Computed properties of Co2NiIrAl4 (P4/mmm)

This crystal was derived from CoNiAl2 (P4/mmm; itself made from NiAl by substitution) by making a 1 + 1 superlattice of Ni and Ir (001) planes.

PBEsol: plane-wave DFT (VASP), gave the structure
PET-OMat-S: machine-learned potential, relaxed for itself
TPSS: meta-GGA DFT (Quantum ESPRESSO), at the PBEsol geometry

Computing times, on virtual CPUs of a shared server
Method | k-points | One run
PBEsol (VASP) | 9×9×6 | not given
TPSS (Quantum ESPRESSO) | 9×9×6 | 13 min on 16 CPUs
PET-OMat-S | n/a | under 1 s on 1 CPU
One run is the wall time to compute the 8-atom cell from scratch, at fixed geometry with those k-points, plus any analysis of its bands, orbitals and charges, which differs between methods.

The density of states is a broadened average over interpolated bands, and can be 20% or more from the value at the Fermi level itself. The spins were started parallel, and another order may lie lower.

The crystal is tetragonal (P4/mmm). Its primitive cell in POSCAR format:
Co2NiIrAl4
1.0
4.0741 0 0
0 4.0741 0
0 0 5.7855
Al Co Ir Ni
4 2 1 1
Direct
0 0.5 0.2583
0 0.5 0.7417
0.5 0 0.2583
0.5 0 0.7417
0.5 0.5 0
0.5 0.5 0.5
0 0 0
0 0 0.5

Property | PBEsol | PET-OMat-S | TPSS
Formation energy (eV/atom) | −0.698 | −0.685 | n/a
Spin moment per atom (μB) | 0.01 | n/a | 0.12
Volume per atom (Å³) | 12.00 | 12.35 | n/a
Bulk modulus (GPa) | n/a | 180 | n/a
Density of states within 0.4 eV of E_F (states/eV per atom) | 0.48 | n/a | 0.40

It has no band gap in PBEsol. With 11×11×8 k-points in place of 9×9×6, PBEsol gives a spin moment per atom of 0.04 μB.

At 0 K, PET-OMat-S finds no imaginary vibration in a supercell of 64 atoms.